TaTiNb4Si4 (P4/m)

This crystal was modelled from TiNb2Si2 (P4/mbm) by replacing 50% of the Ti by Ta in an ordered pattern.

r2SCAN: meta-GGA DFT (our DFT code), gave the structure
HSE06: hybrid DFT (our DFT code), relaxed for itself
PBEsol: plane-wave DFT (our DFT code), relaxed for itself
PET-OMat-S: machine-learned potential, relaxed for itself

Computing times, on virtual CPUs of a shared AMD EPYC server
Method | k-points | One run
r2SCAN (our DFT code) | 5×5×10 | 41 s on 1 CPU
r2SCAN (VASP) | 5×5×10 | not given
PBEsol (our DFT code) | 5×5×10 | 32 s on 1 CPU
MS2 (VASP) | 5×5×10 | not given
MS1 (VASP) | 5×5×10 | not given
HSE06 (our DFT code) | 5×5×10 | 41 s on 6 CPUs
PET-OMat-S | n/a | under 1 s on 1 CPU
One run is the wall time to compute the 10-atom cell from scratch, at fixed geometry with those k-points, plus any analysis of its bands, orbitals and charges, which differs between methods.

HSE06 tends to make a metal's bands too wide and its moments too large, so a GGA is often nearer to measurement. The density of states is a broadened average over interpolated bands, and can be 20% or more from the value at the Fermi level itself.

Property | r2SCAN | HSE06 | PBEsol | PET-OMat-S
Formation energy (eV/atom) | −0.761 | −0.832 | −0.769 | −0.697
Volume per atom (Å³) | 15.65 | 15.49 | 15.40 | 15.88
Bulk modulus (GPa) | n/a | 208 | 202 | 185
Density of states within 0.4 eV of E_F (states/eV per atom) | 0.47 | 0.38 | 0.52 | n/a
Shear modulus (GPa) | n/a | 135 | 130 | 111
Debye temperature from elasticity (K) | n/a | 557 | 546 | 508

It has no band gap in r2SCAN, and the states at the Fermi level are mainly Nb d and Ti d. It has none in HSE06 either.

At 0 K, r2SCAN finds no imaginary vibration at the zone centre.

The crystal is tetragonal, P4/m (No. 83), with a = 6.686 Å, c = 3.501 Å. Its sites are Si 4j (0.130, 0.375, 0); Ta 1a (0, 0, 0); Ti 1c (1/2, 1/2, 0); Nb 4k (0.326, 0.171, 1/2).